Relaxed structures: MgGeN2

In MgGeN2, every Ge atom was replaced by Si or Sn. Each began in the structure of MgGeN2, and the atoms and the lattice relaxed within its symmetry.

MgSnN2 (P3m1), held on the lattice of MgGeN2, relaxed in PBEsol (VASP):
{"group": "P3m1", "cell": {"a": 3.209, "c": 5.369}, "sites": [["Mg", "1b", "1/3", "2/3", 0.0077], ["N", "1a", 0, 0, 0.1179], ["N", "1b", "1/3", "2/3", 0.6358], ["Sn", "1a", 0, 0, 0.4786]]}
